Relaxed structures: Cu3Al

In Cu3Al, one Al atom in 8 was replaced by Fe or Pt. All runs used one cell of 32 atoms, in which the atoms and the lattice relaxed.

Fe substituting for Al in Cu3Al (Fm-3m), 1 in 8, spin-polarized, relaxed in r2SCAN:
{"group": "Fm-3m", "cell": {"a": 11.553}, "sites": [["Al", "4a", 0, 0, 0], ["Al", "24d", 0, 0.25, 0.25], ["Cu", "8c", 0.25, 0.25, 0.25], ["Cu", "24e", 0, 0, 0.2491], ["Cu", "32f", 0.1243, 0.1243, 0.3757], ["Cu", "32f", 0.1253, 0.1253, 0.1253], ["Fe", "4b", 0, 0, 0.5]]}

Fe substituting for Al in Cu3Al (Fm-3m), 1 in 8, spin-polarized, relaxed in PBEsol:
{"group": "Fm-3m", "cell": {"a": 11.514}, "sites": [["Al", "4a", 0, 0, 0], ["Al", "24d", 0, 0.25, 0.25], ["Cu", "8c", 0.25, 0.25, 0.25], ["Cu", "24e", 0, 0, 0.2495], ["Cu", "32f", 0.1237, 0.1237, 0.3763], ["Cu", "32f", 0.1253, 0.1253, 0.1253], ["Fe", "4b", 0, 0, 0.5]]}

Pt substituting for Al in Cu3Al (Fm-3m), 1 in 8, relaxed in r2SCAN:
{"group": "Fm-3m", "cell": {"a": 11.584}, "sites": [["Al", "4a", 0, 0, 0], ["Al", "24d", 0, 0.25, 0.25], ["Cu", "8c", 0.25, 0.25, 0.25], ["Cu", "24e", 0, 0, 0.2509], ["Cu", "32f", 0.1248, 0.1248, 0.1248], ["Cu", "32f", 0.1271, 0.1271, 0.3729], ["Pt", "4b", 0, 0, 0.5]]}

Pt substituting for Al in Cu3Al (Fm-3m), 1 in 8, relaxed in PBEsol:
{"group": "Fm-3m", "cell": {"a": 11.553}, "sites": [["Al", "4a", 0, 0, 0], ["Al", "24d", 0, 0.25, 0.25], ["Cu", "8c", 0.25, 0.25, 0.25], ["Cu", "24e", 0, 0, 0.2513], ["Cu", "32f", 0.1248, 0.1248, 0.1248], ["Cu", "32f", 0.1271, 0.1271, 0.3729], ["Pt", "4b", 0, 0, 0.5]]}

Pt substituting for Al in Cu3Al (Fm-3m), 1 in 8, relaxed in HSE06:
{"group": "Fm-3m", "cell": {"a": 11.706}, "sites": [["Al", "4a", 0, 0, 0], ["Al", "24d", 0, 0.25, 0.25], ["Cu", "8c", 0.25, 0.25, 0.25], ["Cu", "24e", 0, 0, 0.2513], ["Cu", "32f", 0.1247, 0.1247, 0.1247], ["Cu", "32f", 0.1269, 0.1269, 0.3731], ["Pt", "4b", 0, 0, 0.5]]}

Pt substituting for Al in Cu3Al (Fm-3m), 1 in 8, relaxed in HISS:
{"group": "Fm-3m", "cell": {"a": 11.68}, "sites": [["Al", "4a", 0, 0, 0], ["Al", "24d", 0, 0.25, 0.25], ["Cu", "8c", 0.25, 0.25, 0.25], ["Cu", "24e", 0, 0, 0.2514], ["Cu", "32f", 0.1246, 0.1246, 0.1246], ["Cu", "32f", 0.127, 0.127, 0.373], ["Pt", "4b", 0, 0, 0.5]]}
